Relaxed structures: Ru2Rh

In Ru2Rh, every Rh atom was replaced by Mo or Pt. Each began in the structure of Ru2Rh, and the atoms and the lattice relaxed within its symmetry.

Ru2Rh (C2/c), relaxed in PBE (VASP):
{"group": "C2/c", "cell": {"a": 8.167, "b": 4.718, "c": 5.102, "beta": 122.41}, "sites": [["Rh", "4e", 0, 0.4159, 0.25], ["Ru", "8f", 0.1664, 0.0827, 0.7505]]}

Ru2Rh (C2/c), relaxed in revPBE (SIESTA):
{"group": "C2/c", "cell": {"a": 8.209, "b": 4.741, "c": 5.128, "beta": 122.42}, "sites": [["Rh", "4e", 0, 0.4158, 0.25], ["Ru", "8f", 0.1663, 0.0826, 0.7505]]}

Ru2Mo (C2/c), relaxed in PBE (VASP):
{"group": "C2/c", "cell": {"a": 8.31, "b": 4.768, "c": 5.168, "beta": 122.22}, "sites": [["Mo", "4e", 0, 0.4169, 0.25], ["Ru", "8f", 0.1683, 0.0813, 0.7587]]}

Ru2Pt (C2/c), relaxed in PBE (VASP):
{"group": "C2/c", "cell": {"a": 8.237, "b": 4.754, "c": 5.199, "beta": 122.31}, "sites": [["Pt", "4e", 0, 0.4125, 0.25], ["Ru", "8f", 0.1666, 0.0829, 0.7526]]}

Ru2Pt (C2/c), relaxed in revPBE (SIESTA):
{"group": "C2/c", "cell": {"a": 8.271, "b": 4.776, "c": 5.218, "beta": 122.33}, "sites": [["Pt", "4e", 0, 0.4127, 0.25], ["Ru", "8f", 0.1665, 0.0828, 0.7526]]}
